Crystal record: Hf5ZrN4 (Pm)

This crystal was built from Hf3N2 (R-3m) by replacing 16.7% of the Hf by Zr in an ordered pattern.

r2SCAN: meta-GGA DFT (VASP), gave the structure
PBE: plane-wave DFT (VASP), relaxed for itself
PET-MAD-S 1.6: machine-learned potential, relaxed for itself

Computing times, on virtual CPUs of a shared server
Method | k-points | One run
r2SCAN (VASP) | 10×6×4 | 3.2 min on 4 CPUs
PBE (VASP) | 10×6×4 | 3.8 min on 2 CPUs
rSCAN (VASP) | 10×6×4 | 3.8 min on 4 CPUs
PET-MAD-S 1.6 | n/a | under 1 s on 1 CPU
One run is the wall time to compute the 10-atom cell from scratch, at fixed geometry with those k-points, plus any analysis of its bands, orbitals and charges, which differs between methods.

The density of states is a broadened average over interpolated bands, and can be 20% or more from the value at the Fermi level itself.

Method | Formation energy (eV/atom) | Volume per atom (Å³) | Bulk modulus (GPa) | Density of states within 0.4 eV of E_F (states/eV per atom)
r2SCAN | −1.682 | 13.89 | n/a | 0.31
PBE | −1.470 | 14.07 | n/a | 0.39
PET-MAD-S 1.6 | −1.578 | 13.96 | 182 | n/a

It has no band gap in r2SCAN, and the states at the Fermi level are mainly Hf d.

At 0 K, PET-MAD-S 1.6 finds no imaginary vibration in a supercell of 80 atoms.

The crystal is monoclinic (Pm). Its primitive cell in extended XYZ format, in Å:
10
Lattice="-1.6047 -2.7794 0 -4.8135 2.7791 -0.0026 1.6014 -0.9246 -7.7862" pbc="T T T"
N -4.809 0.924 -1.271
N -1.608 0.928 -1.27
N 0.016 -1.862 -6.537
N -1.628 0.94 -6.525
Zr -0.008 0.005 -5.139
Hf -3.214 0.003 -5.166
Hf -3.2 1.848 -2.637
Hf -1.607 -0.925 -2.612
Hf 0.001 0 -0.004
Hf -1.608 -0.925 -7.782